Relaxed structures: Mg2As2O7

One point defect at a time was put into Mg2As2O7: O interstitial; H interstitial. The perfect cell has 33 atoms. Its lattice was held, and the atoms relaxed.

A neutral O interstitial in Mg2As2O7 (C2/m), 33-atom cell, spin-polarized, relaxed in r2SCAN (VASP):
{"group": "C2/m", "cell": {"a": 12.754, "b": 8.537, "c": 7.16, "beta": 92.52}, "sites": [["As", "4i", 0.0627, 0.5, 0.7952], ["As", "4i", 0.1118, 0, 0.8763], ["As", "4i", 0.2182, 0, 0.4519], ["Mg", "4h", 0, 0.1903, 0.5], ["Mg", "8j", 0.167, 0.311, 0.167], ["O", "2a", 0, 0, 0], ["O", "2d", 0, 0.5, 0.5], ["O", "4i", 0.0612, 0, 0.6546], ["O", "4i", 0.1056, 0.5, 0.0231], ["O", "4i", 0.1894, 0.5, 0.7174], ["O", "4i", 0.2187, 0.5, 0.3361], ["O", "8j", 0.0017, 0.3267, 0.743], ["O", "8j", 0.1532, 0.1669, 0.3945], ["O", "8j", 0.1771, 0.1637, 0.9393]]}

A neutral O interstitial in Mg2As2O7 (C2/m), 33-atom cell, spin-polarized, relaxed in PBE (VASP):
{"group": "C2/m", "cell": {"a": 12.922, "b": 8.675, "c": 7.244, "beta": 92.58}, "sites": [["As", "4i", 0.0625, 0.5, 0.7916], ["As", "4i", 0.1124, 0, 0.8768], ["As", "4i", 0.2172, 0, 0.4525], ["Mg", "4h", 0, 0.1905, 0.5], ["Mg", "8j", 0.1668, 0.3114, 0.1661], ["O", "2a", 0, 0, 0], ["O", "2d", 0, 0.5, 0.5], ["O", "4i", 0.0619, 0, 0.654], ["O", "4i", 0.1054, 0.5, 0.0211], ["O", "4i", 0.191, 0.5, 0.7197], ["O", "4i", 0.2189, 0.5, 0.335], ["O", "8j", 0.001, 0.3262, 0.7427], ["O", "8j", 0.1525, 0.1669, 0.3939], ["O", "8j", 0.1773, 0.1638, 0.9397]]}

A neutral H interstitial in Mg2As2O7 (C2/m), 33-atom cell, spin-polarized, relaxed in r2SCAN (VASP):
{"group": "C2/m", "cell": {"a": 12.754, "b": 8.537, "c": 7.16, "beta": 92.52}, "sites": [["As", "4i", 0.0584, 0.5, 0.7966], ["As", "4i", 0.1118, 0, 0.8764], ["As", "4i", 0.2202, 0, 0.4523], ["H", "2d", 0, 0.5, 0.5], ["Mg", "4h", 0, 0.1889, 0.5], ["Mg", "8j", 0.1667, 0.3105, 0.1678], ["O", "2a", 0, 0, 0], ["O", "4i", 0.0612, 0, 0.6548], ["O", "4i", 0.1044, 0.5, 0.0225], ["O", "4i", 0.1824, 0.5, 0.7068], ["O", "4i", 0.2188, 0.5, 0.3338], ["O", "8j", 0.0013, 0.3303, 0.2668], ["O", "8j", 0.1549, 0.166, 0.3938], ["O", "8j", 0.177, 0.1638, 0.9399]]}

A neutral H interstitial in Mg2As2O7 (C2/m), 33-atom cell, spin-polarized, relaxed in PBE (VASP):
{"group": "C2/m", "cell": {"a": 12.922, "b": 8.675, "c": 7.244, "beta": 92.58}, "sites": [["As", "4i", 0.0583, 0.5, 0.7951], ["As", "4i", 0.1124, 0, 0.8768], ["As", "4i", 0.2195, 0, 0.4516], ["H", "2d", 0, 0.5, 0.5], ["Mg", "4h", 0, 0.1887, 0.5], ["Mg", "8j", 0.1668, 0.3106, 0.1676], ["O", "2a", 0, 0, 0], ["O", "4i", 0.0618, 0, 0.6543], ["O", "4i", 0.1037, 0.5, 0.0229], ["O", "4i", 0.1849, 0.5, 0.7126], ["O", "4i", 0.2184, 0.5, 0.3344], ["O", "8j", 0.0014, 0.3305, 0.2683], ["O", "8j", 0.1542, 0.1659, 0.393], ["O", "8j", 0.1774, 0.1637, 0.9401]]}
